Relaxed structures: Na5LaW4O16

In Na5LaW4O16, one Na atom in 10 (6-fold site) was replaced by Mg, Cd or Hg. All runs used one cell of 52 atoms, in which the atoms and the lattice relaxed.

Na5LaW4O16 (I41/a), relaxed in HSE06:
{"group": "I4_1/a", "origin": 2, "cell": {"a": 11.694, "c": 11.532}, "sites": [["La", "4a", 0, 0.25, 0.125], ["Na", "4b", 0, 0.25, 0.625], ["Na", "16f", 0.1228, 0.4553, 0.3402], ["O", "16f", 0.0247, 0.0996, 0.7713], ["O", "16f", 0.0621, 0.1357, 0.2974], ["O", "16f", 0.0865, 0.0635, 0.0657], ["O", "16f", 0.1806, 0.0334, 0.4858], ["W", "16f", 0.0975, 0.4305, 0.8565]]}

Na5LaW4O16 (I41/a), relaxed in PBEsol:
{"group": "I4_1/a", "origin": 2, "cell": {"a": 11.645, "c": 11.396}, "sites": [["La", "4a", 0, 0.25, 0.125], ["Na", "4b", 0, 0.25, 0.625], ["Na", "16f", 0.1219, 0.4543, 0.342], ["O", "16f", 0.0262, 0.1005, 0.7721], ["O", "16f", 0.0616, 0.1327, 0.2957], ["O", "16f", 0.0844, 0.0659, 0.0609], ["O", "16f", 0.1848, 0.0333, 0.4862], ["W", "16f", 0.0969, 0.4324, 0.8585]]}

Na5LaW4O16 (I41/a), relaxed in r2SCAN:
{"group": "I4_1/a", "origin": 2, "cell": {"a": 11.638, "c": 11.447}, "sites": [["La", "4a", 0, 0.25, 0.125], ["Na", "4b", 0, 0.25, 0.625], ["Na", "16f", 0.1226, 0.4551, 0.3405], ["O", "16f", 0.0267, 0.1011, 0.7727], ["O", "16f", 0.0607, 0.1322, 0.2971], ["O", "16f", 0.086, 0.0642, 0.0623], ["O", "16f", 0.1831, 0.0337, 0.4877], ["W", "16f", 0.0973, 0.4309, 0.8573]]}

Na5LaW4O16 (I41/a), relaxed in HSEsol:
{"group": "I4_1/a", "origin": 2, "cell": {"a": 11.592, "c": 11.326}, "sites": [["La", "4a", 0, 0.25, 0.125], ["Na", "4b", 0, 0.25, 0.625], ["Na", "16f", 0.1218, 0.4549, 0.3415], ["O", "16f", 0.0253, 0.1002, 0.7725], ["O", "16f", 0.0622, 0.1323, 0.2963], ["O", "16f", 0.0847, 0.0652, 0.0612], ["O", "16f", 0.1852, 0.0337, 0.4865], ["W", "16f", 0.0974, 0.4325, 0.8582]]}

Mg substituting for Na (6-fold site) in Na5LaW4O16 (I41/a), 1 in 10, spin-polarized, relaxed in HSE06:
52
Lattice="-5.7268 5.8138 5.6 5.8229 -5.857 5.7425 5.7736 5.9047 -5.6441" pbc="T T T"
O 4.389 5.291 -3.699
Mg 3.464 7.376 -3.356
W 4.604 3.871 -2.605
O 6.061 4.203 -1.66
O 2.448 7.672 -1.584
O 3.242 3.858 -1.514
O 2.203 1.089 -0.696
O 5.112 1.473 -0.744
W 1.152 7.906 -0.395
Na 7.207 2.515 -0.279
W 3.7 1.152 0.296
Na 2.316 4.42 0.442
O 1.179 9.444 0.535
O 1.314 6.577 0.766
O 4.087 -0.295 1.255
O 7.764 0.501 1.315
O 3.631 2.518 1.392
O 4.062 5.53 1.656
O 1.403 0.666 1.876
O -0.991 8.128 2.122
O 0.975 3.69 2.176
Na 2.393 -1.508 2.477
W 3.782 6.983 2.62
W 1.004 2.057 2.93
La 0.018 5.921 2.872
Na 5.681 -0.126 3.044
Na 4.585 3.568 3.137
Na 7.186 -3.387 3.376
O 2.224 6.909 3.512
O -0.58 1.725 3.684
O 6.764 4.496 3.683
O -1.983 4.85 3.663
O 2.169 2.016 4.221
O 3.315 -2.206 4.502
O 5.439 1.773 4.514
O 5.994 -1.828 4.812
O 0.813 4.665 4.922
O 3.738 4.78 4.965
Na -1.288 3.517 5.316
Na 0.014 0.023 5.623
W 4.542 -2.202 5.754
W 2.242 4.813 5.953
Na 3.379 1.452 6.088
O 4.902 -3.848 6.515
O 4.399 -0.68 6.743
O 1.706 0.146 7.124
O 2.18 3.446 7.051
O 2.796 -2.638 7.179
O -1.952 2.449 7.169
W 2.429 -1.095 8.202
O -0.595 1.243 9.353
La 0.223 -0.146 11.215

Mg substituting for Na (6-fold site) in Na5LaW4O16 (I41/a), 1 in 10, spin-polarized, relaxed in PBEsol:
52
Lattice="-5.6493 5.7819 5.5247 5.7518 -5.8407 5.6895 5.7435 5.9355 -5.5847" pbc="T T T"
O 4.353 5.349 -3.69
Mg 3.502 7.371 -3.302
W 4.567 3.893 -2.613
O 6.02 4.225 -1.644
O 3.198 3.867 -1.517
O 2.514 7.687 -1.532
O 2.165 1.048 -0.769
O 5.028 1.515 -0.694
W 1.193 7.916 -0.354
Na 7.125 2.543 -0.254
W 3.603 1.14 0.326
Na 2.295 4.441 0.424
O 1.181 9.48 0.551
O 1.348 6.575 0.814
O 4.068 -0.306 1.274
O 7.671 0.556 1.337
O 3.472 2.535 1.41
O 4.048 5.506 1.638
O 1.467 0.651 1.798
O -0.933 8.102 2.048
O 0.926 3.736 2.117
Na 2.363 -1.501 2.466
W 3.737 6.97 2.6
W 1.048 2.08 2.834
La 0.011 5.932 2.861
Na 5.709 -0.098 2.997
Na 4.545 3.554 3.095
O 2.192 6.889 3.538
O 6.736 4.496 3.61
O -1.94 4.8 3.648
O -0.505 1.693 3.652
O 2.234 2.09 4.122
O 3.266 -2.216 4.451
O 5.418 1.783 4.468
O 5.96 -1.815 4.737
O 3.751 4.837 4.847
O 0.811 4.658 4.873
Na -1.227 3.475 5.273
Na -0.002 0.034 5.539
W 4.509 -2.188 5.703
W 2.267 4.843 5.875
Na 3.386 1.468 5.995
O 4.901 -3.839 6.487
O 4.343 -0.648 6.688
O 1.698 0.183 7.046
O 2.251 3.452 6.964
O 2.749 -2.657 7.113
O -2.004 2.399 7.062
W 2.434 -1.09 8.098
Na 1.463 2.382 8.816
O -0.579 1.249 9.241
La 0.221 -0.153 11.076

Mg substituting for Na (6-fold site) in Na5LaW4O16 (I41/a), 1 in 10, spin-polarized, relaxed in r2SCAN:
52
Lattice="-5.7231 5.7919 5.5889 5.8006 -5.828 5.7048 5.7484 5.8542 -5.6255" pbc="T T T"
O 4.343 5.284 -3.674
Mg 3.462 7.314 -3.334
W 4.585 3.838 -2.604
O 6.056 4.174 -1.67
O 2.462 7.641 -1.563
O 3.23 3.809 -1.493
O 2.187 1.051 -0.733
O 5.086 1.487 -0.747
W 1.149 7.865 -0.374
Na 7.174 2.508 -0.286
Na 5.678 5.888 -0.039
W 3.67 1.138 0.291
Na 2.293 4.398 0.434
O 1.158 9.402 0.573
O 1.326 6.531 0.789
O 4.09 -0.313 1.242
O 7.69 0.487 1.316
O 3.563 2.513 1.387
O 4.014 5.464 1.675
O 1.436 0.653 1.872
O 0.949 3.69 2.138
O -1.01 8.081 2.084
Na 2.393 -1.494 2.465
W 3.73 6.933 2.627
W 1.032 2.064 2.913
La -0.016 5.891 2.865
Na 5.714 -0.124 2.995
Na 4.489 3.503 3.161
O -2.008 4.787 3.641
O 2.178 6.863 3.55
O -0.536 1.705 3.707
O 6.678 4.417 3.668
O 2.238 2.082 4.18
O 3.321 -2.209 4.444
O 5.411 1.74 4.497
O 6.021 -1.818 4.758
O 0.754 4.605 4.905
O 3.693 4.771 4.929
Na -1.305 3.472 5.289
W 4.555 -2.182 5.7
W 2.195 4.781 5.927
Na 3.351 1.427 6.055
O 4.907 -3.825 6.5
O 4.389 -0.645 6.658
O 1.643 0.111 7.05
O 2.166 3.404 7.026
O 2.789 -2.628 7.126
O -1.998 2.437 7.132
W 2.355 -1.116 8.163
Na 1.44 2.409 8.932
O -0.596 1.269 9.317
La 0.19 -0.132 11.183

Mg substituting for Na (6-fold site) in Na5LaW4O16 (I41/a), 1 in 10, spin-polarized, relaxed in HSEsol:
52
Lattice="-5.644 5.7521 5.4753 5.7494 -5.8 5.6309 5.7309 5.8874 -5.5239" pbc="T T T"
O 4.341 5.287 -3.649
Mg 3.479 7.32 -3.269
W 4.558 3.855 -2.571
O 6 4.19 -1.617
O 3.2 3.836 -1.489
O 2.515 7.643 -1.514
O 2.16 1.052 -0.77
O 5.027 1.513 -0.691
W 1.183 7.895 -0.379
Na 7.119 2.52 -0.228
W 3.601 1.135 0.297
Na 2.286 4.43 0.418
O 1.162 9.401 0.595
O 1.332 6.559 0.771
O 4.048 -0.293 1.249
O 7.68 0.543 1.304
O 3.46 2.503 1.383
O 4.032 5.485 1.622
O 1.448 0.649 1.785
O -0.953 8.05 2.046
O 0.915 3.696 2.082
Na 2.364 -1.491 2.441
W 3.739 6.933 2.58
W 1.042 2.062 2.813
La 0.035 5.9 2.823
Na 5.668 -0.09 2.972
Na 4.567 3.531 3.039
O 2.203 6.849 3.505
O -0.499 1.685 3.613
O 6.749 4.368 3.626
O -1.919 4.825 3.651
O 2.21 2.068 4.093
O 3.278 -2.239 4.407
O 5.416 1.781 4.408
O 5.927 -1.763 4.72
O 0.825 4.627 4.823
O 3.74 4.794 4.792
Na -1.214 3.459 5.219
Na 0.019 0.037 5.506
W 4.493 -2.189 5.657
W 2.27 4.809 5.811
Na 3.368 1.46 5.948
O 4.885 -3.822 6.407
O 4.289 -0.657 6.635
O 2.25 3.44 6.898
O 1.677 0.199 7.041
O -1.987 2.4 6.999
O 2.781 -2.623 7.051
W 2.459 -1.058 8.05
Na 1.445 2.393 8.737
O -0.573 1.248 9.145
La 0.234 -0.175 10.955

Cd substituting for Na (6-fold site) in Na5LaW4O16 (I41/a), 1 in 10, spin-polarized, relaxed in HSE06:
52
Lattice="-5.8956 5.9766 5.8312 5.8938 -5.8672 5.7166 5.8278 5.7991 -5.7184" pbc="T T T"
O 4.498 5.007 -3.776
Cd 3.294 7.121 -3.061
W 4.734 3.622 -2.67
O 6.169 3.998 -1.703
O 3.347 3.641 -1.598
O 2.498 8.259 -1.095
O 5.14 1.292 -0.913
O 2.189 1.006 -0.651
Na 7.307 2.334 -0.368
W 1.071 8.105 -0.078
La -0.003 0.02 0.01
Na 5.803 5.804 0.029
W 3.761 1.156 0.214
Na 2.398 4.463 0.387
O 0.871 9.618 0.874
O 7.588 0.227 1.043
O 1.327 6.68 0.966
O 4.105 -0.251 1.23
O 3.785 2.574 1.249
O 7.931 3.267 1.713
O 4.066 5.645 1.736
O 1.311 0.775 2.022
O 0.98 3.706 2.177
O -1.078 8.044 2.249
Na 2.413 -1.41 2.506
W 3.706 7.053 2.749
Na 5.899 0.005 2.902
La -0.029 5.902 2.917
W 1.123 2.171 3.112
Na 4.416 3.491 3.29
O -2.22 4.963 3.606
O 2.154 6.901 3.646
O 6.556 4.575 3.864
O -0.292 1.81 4.123
O 2.539 2.188 4.149
O 3.351 -2.108 4.499
O 6.175 -1.786 4.597
O 5.589 1.84 4.601
O 0.707 4.502 4.832
O 3.657 4.876 5.091
Na -1.422 3.565 5.439
W 4.736 -2.119 5.571
W 2.083 4.742 5.947
Na 3.424 1.468 6.169
O 4.81 -3.688 6.472
O 4.532 -0.721 6.657
O 2.068 3.383 7.054
O 1.754 0.29 7.423
O -2.141 2.677 7.446
W 2.111 -1.095 8.459
Na 1.425 2.522 9.101
O -0.739 1.456 9.582

Cd substituting for Na (6-fold site) in Na5LaW4O16 (I41/a), 1 in 10, spin-polarized, relaxed in PBEsol:
52
Lattice="-5.8634 5.9172 5.7442 5.8558 -5.8328 5.6501 5.8124 5.7817 -5.6579" pbc="T T T"
O 4.444 5.013 -3.736
Cd 3.328 7.105 -3.055
W 4.722 3.6 -2.652
O 6.155 4.011 -1.675
O 3.32 3.589 -1.579
O 2.502 8.203 -1.135
O 5.128 1.339 -0.931
O 2.148 0.981 -0.7
Na 7.269 2.33 -0.357
W 1.08 8.055 -0.084
La -0.004 0.016 0.014
Na 5.784 5.779 0.016
W 3.724 1.149 0.177
Na 2.378 4.445 0.353
O 0.874 9.573 0.882
O 1.369 6.617 0.952
O 7.558 0.248 1.054
O 4.097 -0.27 1.186
O 3.714 2.558 1.239
O 7.955 3.252 1.665
O 4.064 5.581 1.708
O 1.333 0.756 1.983
O 0.949 3.705 2.083
O -1.034 7.969 2.151
Na 2.394 -1.388 2.484
W 3.673 6.998 2.716
Na 5.886 0.01 2.858
La -0.019 5.861 2.865
W 1.105 2.178 3.05
Na 4.41 3.478 3.22
O -2.173 4.939 3.612
O 2.122 6.832 3.637
O 6.522 4.506 3.819
O -0.323 1.789 4.055
O 2.525 2.217 4.1
O 3.325 -2.146 4.431
O 6.153 -1.765 4.536
O 5.546 1.806 4.534
O 0.708 4.439 4.743
O 3.679 4.866 4.968
Na -1.412 3.541 5.376
W 4.712 -2.129 5.516
W 2.105 4.708 5.845
Na 3.423 1.44 6.064
O 4.796 -3.698 6.445
O 4.466 -0.709 6.585
O 2.107 3.337 6.954
O -2.182 2.637 7.33
O 1.736 0.305 7.354
W 2.12 -1.098 8.376
Na 1.404 2.46 8.944
O -0.737 1.457 9.473

Cd substituting for Na (6-fold site) in Na5LaW4O16 (I41/a), 1 in 10, spin-polarized, relaxed in r2SCAN:
52
Lattice="-5.8664 5.9455 5.7803 5.8632 -5.8335 5.6619 5.8006 5.7675 -5.6653" pbc="T T T"
O 4.436 5 -3.729
Cd 3.275 7.071 -3.022
W 4.718 3.593 -2.646
O 6.161 3.995 -1.685
O 3.331 3.586 -1.561
O 2.483 8.258 -1.117
O 5.138 1.33 -0.916
O 2.169 0.997 -0.68
Na 7.275 2.32 -0.359
W 1.069 8.072 -0.071
La -0.003 0.022 0.015
Na 5.775 5.766 0.027
W 3.742 1.156 0.198
Na 2.383 4.45 0.368
O 0.865 9.575 0.912
O 7.546 0.242 1.019
O 1.37 6.631 0.952
O 4.101 -0.269 1.198
O 3.739 2.561 1.26
O 7.926 3.242 1.684
O 4.061 5.594 1.731
O 1.336 0.756 2.011
O 0.961 3.694 2.105
O -1.065 7.993 2.19
Na 2.402 -1.393 2.487
W 3.682 7.018 2.73
Na 5.886 0.005 2.876
La -0.024 5.874 2.886
W 1.105 2.173 3.077
Na 4.398 3.482 3.253
O -2.197 4.954 3.618
O 2.136 6.861 3.652
O 6.503 4.522 3.834
O -0.335 1.795 4.066
O 2.512 2.212 4.138
O 3.335 -2.131 4.44
O 6.162 -1.776 4.572
O 5.538 1.823 4.569
O 0.694 4.442 4.775
O 3.658 4.854 5.009
Na -1.416 3.563 5.395
W 4.708 -2.119 5.536
W 2.084 4.714 5.88
Na 3.413 1.457 6.104
O 4.769 -3.686 6.467
O 4.467 -0.698 6.596
O 2.083 3.361 7.005
O 1.734 0.308 7.369
O -2.161 2.67 7.356
W 2.108 -1.091 8.394
Na 1.416 2.497 9.009
O -0.723 1.488 9.499

Cd substituting for Na (6-fold site) in Na5LaW4O16 (I41/a), 1 in 10, spin-polarized, relaxed in HSEsol:
52
Lattice="-5.8611 5.9318 5.7201 5.8561 -5.8056 5.5865 5.7772 5.7219 -5.5915" pbc="T T T"
O 4.423 4.943 -3.68
Cd 3.257 7.005 -2.961
W 4.707 3.541 -2.616
O 6.132 3.952 -1.657
O 3.325 3.517 -1.544
O 2.456 8.252 -1.101
O 5.109 1.327 -0.926
O 2.15 0.975 -0.68
Na 7.249 2.29 -0.34
W 1.052 8.058 -0.063
La -0.003 0.021 0.021
Na 5.746 5.724 0.036
W 3.716 1.157 0.176
Na 2.365 4.442 0.347
O 1.357 6.627 0.947
O 0.843 9.541 0.927
O 7.542 0.208 1.006
O 4.083 -0.243 1.182
O 3.707 2.552 1.23
O 7.932 3.198 1.691
O 4.029 5.581 1.716
O 1.324 0.776 1.988
O 0.928 3.691 2.062
O -1.056 7.95 2.15
Na 2.399 -1.373 2.469
W 3.646 6.982 2.719
Na 5.871 0.002 2.842
La -0.034 5.853 2.852
W 1.089 2.188 3.036
Na 4.383 3.465 3.207
O -2.188 4.956 3.598
O 2.109 6.81 3.629
O 6.493 4.481 3.813
O -0.329 1.802 4.025
O 2.491 2.239 4.083
O 3.337 -2.148 4.399
O 6.135 -1.784 4.517
O 5.527 1.826 4.515
O 0.697 4.423 4.707
O 3.65 4.844 4.944
Na -1.41 3.555 5.343
W 4.702 -2.131 5.484
W 2.084 4.689 5.799
Na 3.399 1.439 6.022
O 4.769 -3.685 6.41
O 4.459 -0.712 6.523
O 2.089 3.343 6.909
O 1.74 0.271 7.281
O -2.175 2.673 7.286
W 2.121 -1.098 8.316
Na 1.396 2.495 8.899
O -0.741 1.494 9.403

Hg substituting for Na (6-fold site) in Na5LaW4O16 (I41/a), 1 in 10, spin-polarized, relaxed in HSE06:
52
Lattice="-5.8755 5.939 5.8374 5.8802 -5.8744 5.7754 5.8551 5.854 -5.7705" pbc="T T T"
O 4.523 5.001 -3.831
Hg 3.407 7.239 -3.126
W 4.732 3.647 -2.688
O 6.155 4.028 -1.71
O 3.336 3.674 -1.623
O 2.552 8.205 -1.082
O 5.13 1.293 -0.924
O 2.183 1.012 -0.656
Na 7.317 2.381 -0.395
W 1.114 8.079 -0.082
La -0.015 0.027 0.014
Na 5.866 5.81 0.054
W 3.757 1.149 0.207
Na 2.427 4.432 0.417
O 0.917 9.613 0.83
O 1.335 6.652 0.968
O 7.544 0.252 1.107
O 4.094 -0.271 1.206
O 3.788 2.555 1.256
O 7.84 3.428 1.629
O 4.085 5.625 1.732
O 1.303 0.752 2.051
O 1.01 3.676 2.245
O -1.037 8.026 2.254
Na 2.398 -1.425 2.499
W 3.723 7.046 2.731
Na 5.866 0.06 2.885
La -0.011 5.869 2.92
W 1.185 2.138 3.167
Na 4.455 3.507 3.304
O -2.206 4.894 3.573
O 2.174 6.905 3.637
O 6.582 4.619 3.886
O 2.644 2.151 4.14
O -0.16 1.779 4.265
O 3.325 -2.067 4.501
O 6.159 -1.7 4.526
O 5.631 1.837 4.631
O 0.739 4.511 4.874
O 3.667 4.913 5.129
W 4.743 -2.059 5.529
Na -1.402 3.515 5.462
W 2.102 4.754 5.997
Na 3.447 1.477 6.216
O 4.897 -3.628 6.393
O 4.556 -0.699 6.667
O 2.111 3.371 7.072
O -2.157 2.607 7.466
O 1.758 0.381 7.551
W 2.085 -1.066 8.51
Na 1.425 2.479 9.11
O -0.745 1.399 9.603

Hg substituting for Na (6-fold site) in Na5LaW4O16 (I41/a), 1 in 10, spin-polarized, relaxed in PBEsol:
52
Lattice="-5.848 5.9139 5.7618 5.8475 -5.8415 5.6874 5.8271 5.8206 -5.6878" pbc="T T T"
O 4.445 4.979 -3.79
Hg 3.394 7.172 -3.051
W 4.715 3.6 -2.666
O 6.141 4.024 -1.687
O 3.316 3.585 -1.589
O 2.529 8.239 -1.088
O 5.124 1.331 -0.941
O 2.144 0.985 -0.696
Na 7.281 2.351 -0.367
W 1.098 8.069 -0.058
La -0.019 0.029 0.021
Na 5.832 5.779 0.046
W 3.725 1.149 0.174
Na 2.392 4.429 0.376
O 0.885 9.597 0.886
O 1.375 6.616 0.963
O 7.507 0.257 1.072
O 4.088 -0.276 1.177
O 3.729 2.553 1.243
O 7.861 3.387 1.616
O 4.073 5.586 1.708
O 1.314 0.75 2.013
O 0.975 3.69 2.142
O -1.002 7.963 2.164
Na 2.38 -1.393 2.48
W 3.681 7.011 2.71
Na 5.865 0.067 2.852
La -0.005 5.845 2.878
W 1.155 2.164 3.104
Na 4.439 3.51 3.233
O -2.162 4.907 3.593
O 2.135 6.85 3.64
O 6.535 4.567 3.855
O 2.616 2.196 4.093
O -0.207 1.779 4.195
O 3.304 -2.102 4.431
O 6.148 -1.7 4.483
O 5.573 1.827 4.572
O 0.74 4.446 4.776
O 3.687 4.902 5.001
Na -1.391 3.53 5.405
W 4.719 -2.076 5.481
W 2.121 4.726 5.89
Na 3.439 1.453 6.105
O 4.863 -3.645 6.374
O 4.493 -0.686 6.593
O 2.14 3.34 6.978
O 1.742 0.383 7.447
O -2.197 2.612 7.354
W 2.098 -1.062 8.42
Na 1.402 2.452 8.967
O -0.741 1.435 9.489

Hg substituting for Na (6-fold site) in Na5LaW4O16 (I41/a), 1 in 10, spin-polarized, relaxed in r2SCAN:
52
Lattice="-5.8416 5.9202 5.7871 5.8534 -5.8408 5.7176 5.8199 5.819 -5.7055" pbc="T T T"
O 4.448 4.977 -3.794
Hg 3.366 7.16 -3.046
W 4.71 3.609 -2.664
O 6.144 4.02 -1.697
O 3.318 3.611 -1.582
O 2.527 8.252 -1.08
O 5.129 1.329 -0.922
O 2.164 1.006 -0.682
Na 7.284 2.356 -0.373
W 1.099 8.064 -0.06
La -0.017 0.033 0.019
Na 5.842 5.77 0.06
W 3.738 1.152 0.196
Na 2.404 4.425 0.399
O 0.889 9.582 0.894
O 1.375 6.612 0.955
O 7.489 0.258 1.069
O 4.09 -0.282 1.186
O 3.749 2.553 1.266
O 7.835 3.397 1.618
O 4.082 5.589 1.732
O 1.325 0.74 2.041
O 0.993 3.669 2.171
O -1.026 7.976 2.198
Na 2.385 -1.404 2.482
W 3.702 7.023 2.721
Na 5.855 0.065 2.868
La -0.004 5.845 2.892
W 1.172 2.148 3.136
Na 4.439 3.509 3.266
O -2.177 4.894 3.591
O 2.157 6.873 3.648
O 6.533 4.575 3.868
O 2.629 2.184 4.126
O -0.19 1.771 4.223
O 3.31 -2.083 4.442
O 6.155 -1.694 4.515
O 5.579 1.832 4.602
O 0.733 4.445 4.811
O 3.671 4.894 5.044
Na -1.387 3.529 5.423
W 4.717 -2.06 5.498
W 2.106 4.726 5.928
Na 3.437 1.468 6.151
O 4.848 -3.625 6.394
O 4.492 -0.676 6.612
O 2.128 3.351 7.025
O -2.17 2.617 7.378
O 1.748 0.395 7.486
W 2.093 -1.058 8.444
Na 1.423 2.47 9.027
O -0.719 1.45 9.52

Hg substituting for Na (6-fold site) in Na5LaW4O16 (I41/a), 1 in 10, spin-polarized, relaxed in HSEsol:
52
Lattice="-5.8365 5.9028 5.7228 5.8427 -5.8203 5.645 5.7971 5.781 -5.6385" pbc="T T T"
O 4.434 4.935 -3.745
Hg 3.345 7.105 -3.004
W 4.702 3.566 -2.639
O 6.116 3.985 -1.673
O 3.317 3.549 -1.57
O 2.489 8.231 -1.078
O 5.1 1.325 -0.93
O 2.146 0.984 -0.686
Na 7.255 2.332 -0.359
W 1.079 8.046 -0.053
La -0.016 0.032 0.023
Na 5.807 5.749 0.054
W 3.712 1.151 0.175
Na 2.389 4.412 0.378
O 0.871 9.554 0.894
O 1.364 6.604 0.952
O 7.484 0.22 1.058
O 4.07 -0.26 1.169
O 3.714 2.54 1.237
O 7.844 3.349 1.627
O 4.049 5.577 1.708
O 1.318 0.762 2.01
O 0.969 3.67 2.122
O -1.01 7.937 2.149
Na 2.381 -1.385 2.465
W 3.664 6.988 2.701
Na 5.836 0.049 2.833
La -0.012 5.823 2.858
W 1.153 2.165 3.087
Na 4.421 3.487 3.221
O -2.172 4.898 3.57
O 2.13 6.823 3.619
O 6.514 4.541 3.831
O 2.596 2.208 4.075
O -0.204 1.781 4.154
O 3.314 -2.107 4.399
O 6.13 -1.714 4.465
O 5.558 1.826 4.552
O 0.737 4.418 4.74
O 3.661 4.879 4.975
W 4.709 -2.082 5.447
Na -1.393 3.518 5.362
W 2.106 4.694 5.845
Na 3.426 1.442 6.065
O 4.838 -3.633 6.343
O 4.484 -0.699 6.54
O 2.134 3.326 6.929
O -2.188 2.613 7.304
O 1.749 0.358 7.386
W 2.1 -1.064 8.361
Na 1.404 2.454 8.911
O -0.741 1.448 9.421
